Crystal record: Mn3PtCo2Sb3 (P3m1)

Mn3PtCo2Sb3 was built from Mn3PtNi2Sb3 (P3m1; itself made from NiMnSb by substitution) by replacing Ni by Co.

Method
PBEsol: plane-wave DFT (VASP), gave the structure
PET-OMat-S: machine-learned potential, relaxed for itself

Computing times, on virtual CPUs of a shared Intel Xeon (Granite Rapids) server
Method | k-points | One run
PBEsol (VASP) | 9×9×3 | not given
r2SCAN (our DFT code) | 9×9×3 | 6.6 min on 1 CPU
PET-OMat-S | n/a | under 1 s on 1 CPU
One run is the wall time to compute the 9-atom cell from scratch, at fixed geometry with those k-points, plus any analysis of its bands, orbitals and charges, which differs between methods.

The density of states is a broadened average over interpolated bands, and can be 20% or more from the value at the Fermi level itself. The formation energy's elemental references include antiferromagnetic fcc Mn. The spins were started parallel, and another order may lie lower.

Structure
The crystal is trigonal (P3m1). Its primitive cell in POSCAR format:
Mn3PtCo2Sb3
1.0
-2.0674 -3.5808 0
4.1348 0 0
0 0 10.2191
Mn Co Sb Pt
3 2 3 1
Direct
0.6667 0.3333 0.0696
0.3333 0.6667 0.4338
0 0 0.7525
0 0 0.9896
0.3333 0.6667 0.6722
0 0 0.23
0.6667 0.3333 0.5998
0.3333 0.6667 0.9154
0.6667 0.3333 0.3372

Properties
Property | PBEsol | PET-OMat-S
Formation energy (eV/atom) | −0.155 | −0.190
Spin moment per atom (μB) | 1.12 | n/a
Volume per atom (Å³) | 16.81 | 17.64
Bulk modulus (GPa) | n/a | 114
Density of states at E_F (states/eV per atom) | 0.44 | n/a

It has no band gap in PBEsol, and the states at the Fermi level are mainly Co d and Mn d.

Stability
At 0 K, PET-OMat-S finds no imaginary vibration in a supercell of 36 atoms.